Ta3Ru3GeSi2 (P-62m)

This crystal was derived from Hf3Ru3GeSi2 (P-62m) by replacing Hf by Ta.

We optimised the atoms and lattice with plane-wave r2SCAN in our DFT code, keeping the symmetry. We then ran the hybrid HSE06 (our DFT code) on the result. For comparison we relaxed it with PBEsol (our DFT code) and the machine-learned potential SevenNet-0.

Computing times, on virtual CPUs of a shared AMD EPYC server
Method | k-points | One run
r2SCAN (our DFT code) | 6×6×9 | 76 s on 1 CPU
r2SCAN (VASP) | 6×6×9 | not given
PBEsol (our DFT code) | 6×6×9 | 37 s on 1 CPU
SCAN+rVV10 (VASP) | 6×6×9 | not given
r2SCAN+SOC (our DFT code) | 6×6×9 | 77 s on 2 CPUs
HSE06 (our DFT code) | 6×6×9 | 62 s on 6 CPUs
SevenNet-0 | n/a | under 1 s on 1 CPU
One run is the wall time to compute the 9-atom cell from scratch, at fixed geometry with those k-points, plus any analysis of its bands, orbitals and charges, which differs between methods.

HSE06 tends to make a metal's bands too wide and its moments too large, so a GGA is often nearer to measurement. The density of states is a broadened average over interpolated bands, and can be 20% or more from the value at the Fermi level itself.

{"space_group": "P-62m (No. 189)", "abc_angstrom": [6.329, 6.329, 3.855], "angles": [90, 90, 120], "sites": [["Si", "2d", 0.3333, 0.6667, 0.5], ["Ge", "1a", 0, 0, 0], ["Ru", "3g", 0, 0.7464, 0.5], ["Ta", "3f", 0, 0.4299, 0]]}

Property | r2SCAN | HSE06 | PBEsol | SevenNet-0
Formation energy (eV/atom) | −0.570 | n/a | −0.566 | −0.607
Volume per atom (Å³) | 14.86 | n/a | 14.69 | 15.25
Bulk modulus (GPa) | n/a | n/a | 255 | 227
Density of states at E_F (states/eV per atom) | 0.58 | 0.41 | 0.65 | n/a
Shear modulus (GPa) | n/a | n/a | 110 | 32
Debye temperature from elasticity (K) | n/a | n/a | 407 | 224
Highest phonon at Γ (cm⁻¹) | n/a | n/a | 414 | 364

It has no band gap in r2SCAN, and the states at the Fermi level are mainly Ta d and Ru d. It has none in HSE06 either.

At 0 K, PBEsol finds it unstable, with imaginary vibration at the zone centre (down to 32i cm⁻¹).